Relaxed structures: Y2GeSiO7

A uniaxial stress strained Y2GeSiO7 along [001]. Positive strain is tensile. Indices refer to the conventional cell of the ordered crystal (Cm). The atoms and the rest of the lattice relaxed, so that the only stress is the imposed one.

Y2GeSiO7 (Cm), -0.5% uniaxial strain along [001], relaxed in PBE (VASP):
{"group": "Cm", "cell": {"a": 6.989, "b": 9.17, "c": 4.869, "beta": 102.19}, "sites": [["Ge", "2a", 0.278, 0.5, 0.5919], ["O", "2a", 0.0108, 0, 0.5052], ["O", "2a", 0.1119, 0.5, 0.2671], ["O", "2a", 0.3901, 0, 0.7059], ["O", "4b", 0.2344, 0.1482, 0.2197], ["O", "4b", 0.2603, 0.3409, 0.7884], ["Si", "2a", 0.2231, 0, 0.4101], ["Y", "4b", 0.4984, 0.1928, 0.0018]]}

Y2GeSiO7 (Cm), -1% uniaxial strain along [001], relaxed in PBE (VASP):
{"group": "Cm", "cell": {"a": 6.998, "b": 9.19, "c": 4.845, "beta": 102.18}, "sites": [["Ge", "2a", 0.2783, 0.5, 0.5924], ["O", "2a", 0.011, 0, 0.5055], ["O", "2a", 0.1119, 0.5, 0.2667], ["O", "2a", 0.3901, 0, 0.7063], ["O", "4b", 0.2341, 0.1481, 0.2192], ["O", "4b", 0.2604, 0.3409, 0.7886], ["Si", "2a", 0.2229, 0, 0.4098], ["Y", "4b", 0.4984, 0.1927, 0.0018]]}

Y2GeSiO7 (Cm), -1.5% uniaxial strain along [001], relaxed in PBE (VASP):
{"group": "Cm", "cell": {"a": 7.006, "b": 9.21, "c": 4.82, "beta": 102.16}, "sites": [["Ge", "2a", 0.2787, 0.5, 0.5929], ["O", "2a", 0.0111, 0, 0.5059], ["O", "2a", 0.1119, 0.5, 0.2664], ["O", "2a", 0.3901, 0, 0.7067], ["O", "4b", 0.2339, 0.148, 0.2187], ["O", "4b", 0.2606, 0.3409, 0.7888], ["Si", "2a", 0.2226, 0, 0.4095], ["Y", "4b", 0.4983, 0.1927, 0.0018]]}

Y2GeSiO7 (Cm), -1.5% uniaxial strain along [001], other dimensions held, relaxed in PBE (VASP):
{"group": "Cm", "cell": {"a": 6.976, "b": 9.151, "c": 4.82, "beta": 102.04}, "sites": [["Ge", "2a", 0.2773, 0.5, 0.5916], ["O", "2a", 0.0116, 0, 0.5082], ["O", "2a", 0.112, 0.5, 0.2648], ["O", "2a", 0.3913, 0, 0.7071], ["O", "4b", 0.2346, 0.1485, 0.22], ["O", "4b", 0.2592, 0.3401, 0.7869], ["Si", "2a", 0.2235, 0, 0.411], ["Y", "4b", 0.4983, 0.1936, 0.0018]]}
